Computed properties of Ta2MoCd (Fm-3m)

Ta2MoCd was built from Ta2MoZn (Fm-3m; itself made from Ta2MoRu by substitution) by replacing Zn by Cd.

Method
The geometry is from PBEsol (420 eV cutoff) under symmetry constraints. Values from the machine-learned potential PET-OMAD-S and r2SCAN follow a separate relaxation.

Computing times, on virtual CPUs of a shared Intel Xeon (Granite Rapids) server
Method | k-points | One run
PBEsol | 10×10×10 | 13 s on 1 CPU
r2SCAN | 10×10×10 | 18 s on 1 CPU
PET-OMAD-S | n/a | under 1 s on 1 CPU
One run is the wall time to compute the 4-atom cell from scratch, at fixed geometry with those k-points, plus any analysis of its bands, orbitals and charges, which differs between methods.

A machine-learned potential finds that this structure, once disturbed, distorts and gains at least 28 meV per atom. The density of states is a broadened average over interpolated bands, and can be 20% or more from the value at the Fermi level itself. PBEsol: This metal's shear constants change too much with the k-mesh or smearing to give.

Structure
The crystal is cubic (Fm-3m). Its primitive cell in POSCAR format:
Ta2MoCd
1.0
0 3.2605 3.2605
3.2605 0 3.2605
3.2605 3.2605 0
Cd Mo Ta
1 1 2
Direct
0 0 0
0.5 0.5 0.5
0.25 0.25 0.25
0.75 0.75 0.75

Stability
At 0 K, PBEsol finds no imaginary vibration at the zone centre, though PET-OMAD-S finds it unstable, with imaginary vibration in a supercell of 32 atoms (down to 42i cm⁻¹). In PBEsol it is unstable against its elements.

Properties
Property | Method and value
Formation energy (eV/atom) | PBEsol gives 0.272, PET-OMAD-S gives 0.268, r2SCAN gives 0.252
Volume per atom (Å³) | PBEsol gives 17.33, PET-OMAD-S gives 17.32, r2SCAN gives 17.69
Bulk modulus (GPa) | PBEsol gives 200
Density of states at E_F (states/eV per atom) | PBEsol gives 0.20, r2SCAN gives 0.12
Highest phonon at Γ (cm⁻¹) | PBEsol gives 194, PET-OMAD-S gives 195, r2SCAN gives 200

It has no band gap in PBEsol, and the states at the Fermi level are mainly Ta d. With 14×14×14 k-points in place of 10×10×10, PBEsol gives a density of states at E_F of 0.29 states/eV per atom.